Sc2AlIn (Fm-3m)

Sc2AlIn was derived from Sc2ZnIn (Fm-3m) by replacing Zn by Al.

How was it computed?
The geometry is from r2SCAN (our DFT code, 500 eV cutoff) under symmetry constraints. Single-point runs followed with RPA@r2SCAN (VASP). Values from the hybrid HSE06 (our DFT code) and PBEsol (GPAW) follow a separate relaxation.

Computing times, on virtual CPUs of a shared AMD EPYC server
Method | k-points | One run
r2SCAN (our DFT code) | 9×9×9 | 20 s on 1 CPU
r2SCAN (VASP) | 9×9×9 | not given
PBEsol (GPAW) | 9×9×9 | not given
r2SCAN+SOC (our DFT code) | 9×9×9 | 31 s on 1 CPU
HSE06 (our DFT code) | 7×7×7 | 30 s on 2 CPUs
HISS (our DFT code) | 7×7×7 | 34 s on 2 CPUs
RPA@r2SCAN (VASP) | n/a | not given
One run is the wall time to compute the 4-atom cell from scratch, at fixed geometry with those k-points, plus any analysis of its bands, orbitals and charges, which differs between methods. The RPA's time for a cell covers about twenty starts of its program, on the primitive cell and several k-meshes, which count as one run.

The RPA's numerical error is about 5 meV per atom in a crystal with a clear gap and 15 in one without, or at times three times that, so it doesn't resolve smaller differences. HSE06 tends to make a metal's bands too wide and its moments too large, so a GGA is often nearer to measurement. The density of states is a broadened average over interpolated bands, and can be 20% or more from the value at the Fermi level itself.

What does the calculation predict?
Property | Method and value
Formation energy (eV/atom) | r2SCAN gives −0.484, HSE06 gives −0.456, PBEsol gives −0.462, RPA@r2SCAN gives −0.421
Volume per atom (Å³) | r2SCAN gives 20.82, HSE06 gives 20.84, PBEsol gives 20.21
Bulk modulus (GPa) | HSE06 gives 76, PBEsol gives 78
Density of states at E_F (states/eV per atom) | r2SCAN gives 0.46, HSE06 gives 0.39, PBEsol gives 0.50
Shear modulus (GPa) | HSE06 gives 32, PBEsol gives 29
Highest phonon at Γ (cm⁻¹) | r2SCAN gives 251, HSE06 gives 248, PBEsol gives 253

It has no band gap in r2SCAN, and the states at the Fermi level are mainly Sc d. It has none in HSE06 or HISS either. The machine-learned potential SevenNet-0 disagrees on the highest TO phonon at Γ, giving 164 cm⁻¹.

What is known of its stability?
At 0 K, r2SCAN finds no imaginary vibration at the zone centre, though the machine-learned potential SevenNet-0 finds almost no stiffness against one strain.

Where are the atoms?
Cubic, Fm-3m (No. 225), with a = 6.932 Å
Sc 8c (1/4, 1/4, 1/4)
Al 4a (0, 0, 0)
In 4b (0, 0, 1/2)